Crystal record: Ga5AlSb5P (Cm)

Ga5AlSb5P was derived from Ga5AlSb6 (Cm; itself made from GaSb by substitution) by replacing 16.7% of the Sb by P in an ordered pattern.

Method
PBE: plane-wave DFT (VASP), gave the structure
PET-MAD-S 1.6: machine-learned potential, relaxed for itself

Computing times, on virtual CPUs of a shared server
Method | k-points | One run
PBE (VASP) | 6×4×6 | 3.1 min on 4 CPUs
PET-MAD-S 1.6 | n/a | under 1 s on 1 CPU
One run is the wall time to compute the 12-atom cell from scratch, at fixed geometry with those k-points, plus any analysis of its bands, orbitals and charges, which differs between methods.

The formation energy's elemental references include orthorhombic P.

Properties
Formation energy (eV/atom): PBE gives −0.176, PET-MAD-S 1.6 gives −0.255
Volume per atom (Å³): PBE gives 28.38, PET-MAD-S 1.6 gives 27.43
Bulk modulus (GPa): PET-MAD-S 1.6 gives 52

It has no band gap in PBE.

Stability
At 0 K, PET-MAD-S 1.6 finds no imaginary vibration in a supercell of 24 atoms. Its PBE energy of mixing from Ga5AlSb6 and Ga5AlP6 in the Cm structure is +34 meV/atom.

Structure
data_Ga5AlSb5P
_symmetry_space_group_name_H-M 'Cm'
_symmetry_Int_Tables_number 8
_cell_length_a 22.388
_cell_length_b 4.323
_cell_length_c 7.462
_cell_angle_alpha 90
_cell_angle_beta 109.43
_cell_angle_gamma 90
loop_
_atom_site_label
_atom_site_fract_x
_atom_site_fract_y
_atom_site_fract_z
Al1 0.4947 0 0.4704
Ga1 0.9952 0 0.0144
Ga2 0.3433 0 0.0132
Ga3 0.833 0 0.498
Ga4 0.6648 0 0.995
Ga5 0.1691 0 0.5078
P1 0.4583 0 0.1248
Sb1 0.9584 0 0.6241
Sb2 0.7933 0 0.1219
Sb3 0.2946 0 0.6336
Sb4 0.1236 0 0.1296
Sb5 0.6218 0 0.617

Al has 1 P at 2.43 and 3 Sb at 2.69 to 2.70 Å.